Orthorhombic CaLa2AuAl3Ge2 from first principles

CaLa2AuAl3Ge2 was modelled from CaLa2PtAl3Ge2 (Amm2) by replacing Pt by Au.

Structure relaxed by r2SCAN in our DFT code. Relaxed separately: the hybrid HSE06 (our DFT code) and PBEsol (our DFT code).

Computing times, on virtual CPUs of a shared AMD EPYC server
Method | k-points | One run
r2SCAN (our DFT code) | 8×5×5 | 96 s on 1 CPU
PBEsol (our DFT code) | 8×5×5 | 63 s on 1 CPU
r2SCAN+SOC (our DFT code) | 8×5×5 | 2.5 min on 16 CPUs
HSE06 (our DFT code) | 8×5×5 | 77 s on 6 CPUs
One run is the wall time to compute the 9-atom cell from scratch, at fixed geometry with those k-points, plus any analysis of its bands, orbitals and charges, which differs between methods.

The resistivity is only the part that phonons cause in a perfect, ordered crystal, by the Boltzmann equation with harmonic phonons and no thermal expansion. In tests, half of 74 compounds measured 1.1 to 2 times r2SCAN's value, or 1.2 to 2.1 times PBEsol's, in part from their defects. A quarter measured more, carbides often several times as much, and a few about a third less than was computed. Spin-orbit coupling is left out, and can matter with Au: in tests with Ta, W, Re, Ir and Pt, leaving it out put the resistivity 4 to 36% low. The mean over directions is the inverse of the mean conductivity, and is near a polycrystal's value. HSE06 tends to make a metal's bands too wide and its moments too large, so a GGA is often nearer to measurement.

The crystal is orthorhombic (Amm2). Its primitive cell in fractional coordinates:
a, b, c = 4.426, 7.187, 7.187 Å; α, β, γ = 117.12°, 90°, 90°
Al 0.5 0.3607 0.3607
Al 0.5 0.8052 0.5681
Al 0.5 0.5681 0.8052
Ca 0 0.0041 0.0041
Ge 0.5 0.2544 0.922
Ge 0.5 0.922 0.2544
La 0 0.5838 0.1656
La 0 0.1656 0.5838
Au 0 0.615 0.615

Property | r2SCAN | HSE06 | PBEsol
Formation energy (eV/atom) | −0.725 | −0.726 | −0.695
Volume per atom (Å³) | 22.60 | 22.51 | 21.83
Resistivity from phonons at 300 K (mean over directions), in μΩ cm | n/a | n/a | 86
Bulk modulus (GPa) | n/a | n/a | 72

It has no band gap in r2SCAN. It has none in HSE06 either. PBEsol in the program GPAW has no result, as it didn't converge within the allowed steps.

At 0 K, PBEsol finds no imaginary vibration in a supercell of 108 atoms.